Relaxed structures: InAl3O6

In InAl3O6, one Al atom in 12 (site 2 of 3) was replaced by Zn, Ge or Zr. All runs used one cell of 40 atoms, in which the atoms and the lattice relaxed.

Zn substituting for Al (site 2 of 3) in InAl3O6 (R3), 1 in 12, spin-polarized, relaxed in PBEsol (VASP):
{"group": "R3", "cell": {"a": 9.963, "c": 13.445}, "sites": [["Al", "3a", 0, 0, 0.3502], ["Al", "3a", 0, 0, 0.652], ["Al", "9b", 0.0002, 0.4997, 0.1448], ["Al", "9b", 0.0015, 0.4987, 0.6533], ["Al", "9b", 0.0033, 0.5019, 0.3498], ["In", "3a", 0, 0, 0.8652], ["In", "9b", 0.002, 0.5015, 0.8657], ["O", "9b", 0.0083, 0.6718, 0.079], ["O", "9b", 0.0101, 0.1842, 0.0749], ["O", "9b", 0.0348, 0.856, 0.5843], ["O", "9b", 0.0354, 0.356, 0.5819], ["O", "9b", 0.1443, 0.679, 0.5854], ["O", "9b", 0.158, 0.1363, 0.2579], ["O", "9b", 0.1611, 0.4911, 0.0782], ["O", "9b", 0.1613, 0.0071, 0.7429], ["Zn", "3a", 0, 0, 0.1379]]}

Ge substituting for Al (site 2 of 3) in InAl3O6 (R3), 1 in 12, relaxed in PBEsol (VASP):
{"group": "R3", "cell": {"a": 9.98, "c": 13.484}, "sites": [["Al", "3a", 0, 0, 0.3521], ["Al", "3a", 0, 0, 0.6528], ["Al", "9b", 0.0001, 0.4997, 0.6529], ["Al", "9b", 0.0041, 0.5026, 0.3486], ["Al", "9b", 0.1666, 0.3338, 0.4775], ["Ge", "3a", 0, 0, 0.1386], ["In", "3a", 0, 0, 0.8652], ["In", "9b", 0.1675, 0.8319, 0.2002], ["O", "9b", 0.0084, 0.6727, 0.079], ["O", "9b", 0.0093, 0.1816, 0.0745], ["O", "9b", 0.0351, 0.3571, 0.5826], ["O", "9b", 0.0368, 0.8582, 0.5843], ["O", "9b", 0.1442, 0.6793, 0.5853], ["O", "9b", 0.157, 0.1377, 0.2576], ["O", "9b", 0.1614, 0.4903, 0.0785], ["O", "9b", 0.1614, 0.0071, 0.7428]]}

Zr substituting for Al (site 2 of 3) in InAl3O6 (R3), 1 in 12, relaxed in PBEsol (VASP):
{"group": "R3", "cell": {"a": 10.054, "c": 13.495}, "sites": [["Al", "3a", 0, 0, 0.3553], ["Al", "3a", 0, 0, 0.655], ["Al", "9b", 0.006, 0.5026, 0.3473], ["Al", "9b", 0.1674, 0.8321, 0.9866], ["Al", "9b", 0.1675, 0.3353, 0.4767], ["In", "3a", 0, 0, 0.8692], ["In", "9b", 0.1717, 0.8278, 0.2058], ["O", "9b", 0.0088, 0.1854, 0.0748], ["O", "9b", 0.0092, 0.6731, 0.0783], ["O", "9b", 0.0374, 0.3611, 0.5813], ["O", "9b", 0.0429, 0.8654, 0.5835], ["O", "9b", 0.1401, 0.6792, 0.5855], ["O", "9b", 0.1562, 0.1353, 0.2554], ["O", "9b", 0.1614, 0.491, 0.0771], ["O", "9b", 0.1621, 0.0087, 0.7416], ["Zr", "3a", 0, 0, 0.1385]]}
